Relaxed structures: CoB

Films of CoB with (001) faces were cut to different thicknesses. Each has the bulk's composition, and bare surfaces. The in-plane lattice was held at the bulk's, and all atoms relaxed.

The (001) surface of CoB (Pnma), 3.9 Å film, relaxed in PBEsol:
8
Lattice="5.0783 0 0 0 3.0507 0 0 0 15.939" pbc="T T F"
B 2.873 0.763 6.642
Co 4.132 2.288 6.739
B 2.183 2.288 7.113
Co 0.969 0.763 7.38
Co 3.508 0.763 8.559
B 4.722 2.288 8.826
Co 1.593 2.288 9.2
B 0.334 0.763 9.297

The (001) surface of CoB (Pnma), 5.8 Å film, relaxed in PBEsol:
12
Lattice="5.0783 0 0 0 3.0507 0 0 0 17.88" pbc="T T F"
B 2.69 0.763 6.663
Co 3.968 2.288 6.662
B 2.082 2.288 7.187
Co 0.816 0.763 7.445
Co 3.504 0.763 8.546
B 4.817 2.288 8.463
Co 1.574 2.288 9.334
B 0.262 0.763 9.417
Co 4.262 2.288 10.435
B 2.996 0.763 10.693
Co 1.11 0.763 11.218
B 2.388 2.288 11.217
